Crystal record: Fe2Ni3Al3 (Amm2)

This crystal was modelled from Fe5Al3 (Cmmm) by replacing 60% of the Fe by Ni in an ordered pattern.

The geometry is from PBEsol (VASP, 450 eV cutoff) under symmetry constraints. Single-point runs followed with the hybrid HSE06 (our DFT code).

Computing times, on virtual CPUs of a shared AMD EPYC server
Method | k-points | One run
PBEsol (VASP) | 8×8×9 | not given
r2SCAN (our DFT code) | 8×8×9 | 2.1 min on 1 CPU
MS-PBEl (VASP) | 8×8×9 | not given
HSE06 (our DFT code) | 7×7×7 | 91 s on 8 CPUs
HISS (our DFT code) | 7×7×7 | 2 min on 8 CPUs
PBEsol+DMFT (w2dynamics) | 8×8×8 | not given
One run is the wall time to compute the 8-atom cell from scratch, at fixed geometry with those k-points, plus any analysis of its bands, orbitals and charges, which differs between methods. DMFT's k-points and times are for primitive cells, which can have fewer atoms, and one run covers its bands and all the iterations of its loop.

The anisotropy is the energy with the spins across an axis, as a mean over such directions, less that with them along it. Here that axis is the orthorhombic axis of 8.04 Å. It is the spin-orbit part alone, with no dipolar or shape energy, for a perfectly ordered crystal at 0 K, from the magnetic force theorem on a finer k-mesh than the one listed (in the first method, 14×14×16). In tests on 17 metals, PBEsol gave the measured sign for 16, but came within a factor of two for only 10. HSE06 tends to make a metal's bands too wide and its moments too large, so a GGA is often nearer to measurement. Bulk Fe2Ni3Al3 was computed with parallel spins. At its relaxed geometry under PBEsol, one antiparallel start ends within 15 meV per magnetic atom, so the true order is left open.

Property | Method and value
Formation energy (eV/atom) | PBEsol gives −0.454
Spin moment per atom (μB) | PBEsol gives 0.52, HSE06 gives 0.82
Volume per atom (Å³) | PBEsol gives 11.48
Magnetocrystalline anisotropy (positive for an easy axis), in meV/atom | PBEsol gives 0.042

It has no band gap in PBEsol, and the states at the Fermi level are mainly Ni d and Fe d. It has none in HSE06 or HISS either. The force field EAM disagrees on the volume per atom, giving 12.85 Å³. Dynamical mean-field theory (PBEsol+DMFT in w2dynamics; U = 6.6 eV and J = 0.82 eV on Fe d; U = 8.5 eV and J = 0.93 eV on Ni d) describes the paramagnet at 600 K. Such results depend on U and J. The paramagnet is a bad metal, in which d electrons of Fe scatter too strongly to form quasiparticles, so it has no mass enhancement. It has unscreened d moments of up to 2.3 μB.

At 0 K, PBEsol in our DFT code finds no imaginary vibration at the zone centre.

The crystal is orthorhombic (Amm2). Its primitive cell in POSCAR format:
Fe2Ni3Al3
1.0
0 -4.0194 -2.873
0 4.0194 -2.873
3.9781 0 0
Al Fe Ni
3 2 3
Direct
0.5003 0.5003 0
0.7531 0.2433 0.5
0.2433 0.7531 0.5
0.0076 0.0076 0
0.2443 0.2443 0.5
0.0025 0.5037 0
0.5037 0.0025 0
0.7453 0.7453 0.5